Computed properties of In7P2AsSb4 (R3m)

This crystal was built from Al7P2AsSb4 (R3m; itself made from AlSb by substitution) by replacing Al by In.

How was it computed?
VASP relaxed the cell in r2SCAN, with PBE PAW potentials (P, As, In_d, Sb), a 520 eV cutoff, Gaussian smearing of 0.02 eV. A copy was also relaxed with PBEsol (VASP) and the machine-learned potential PET-MAD-S 1.6.

Computing times, on virtual CPUs of a shared Intel Xeon server
Method | k-points | One run
r2SCAN (VASP) | 6×6×6 | 3.2 min on 16 CPUs
PBEsol (VASP) | 6×6×6 | 3.3 min on 8 CPUs
MS1 (VASP) | 6×6×6 | 8.3 min on 8 CPUs
HSE12s (VASP) | 3×3×3 | 14 min on 16 CPUs
HSE06 (VASP) | 3×3×3 | 12 min on 16 CPUs
PET-MAD-S 1.6 | n/a | under 1 s on 1 CPU
One run is the wall time to compute the 14-atom cell from scratch, at fixed geometry with those k-points, plus any analysis of its bands, orbitals and charges, which differs between methods.

The formation energy's elemental references include orthorhombic P.

Where are the atoms?
The crystal is trigonal (R3m). Its primitive cell in fractional coordinates:
a, b, c = 4.462, 4.462, 25.683 Å; α, β, γ = 90°, 94.98°, 120°
In 0.011 0.0055 0.0166
In 0.5767 0.2883 0.865
In 0.1422 0.5711 0.7133
In 0.7074 0.8537 0.5611
In 0.284 0.142 0.426
In 0.8495 0.4247 0.2742
In 0.4302 0.7151 0.1453
P 0.4972 0.7486 0.2458
P 0.0778 0.0389 0.1167
As 0.353 0.1765 0.5295
Sb 0.6501 0.3251 0.9752
Sb 0.2158 0.6079 0.8238
Sb 0.7815 0.8908 0.6723
Sb 0.9235 0.4617 0.3852

What does the calculation predict?
Formation energy (eV/atom): r2SCAN gives −0.249, PBEsol gives −0.081, PET-MAD-S 1.6 gives −0.251
Volume per atom (Å³): r2SCAN gives 31.47, PBEsol gives 30.97, PET-MAD-S 1.6 gives 31.19
Bulk modulus (GPa): PET-MAD-S 1.6 gives 49

It has no band gap in r2SCAN.

What is known of its stability?
At 0 K, PET-MAD-S 1.6 finds no imaginary vibration in a supercell of 56 atoms.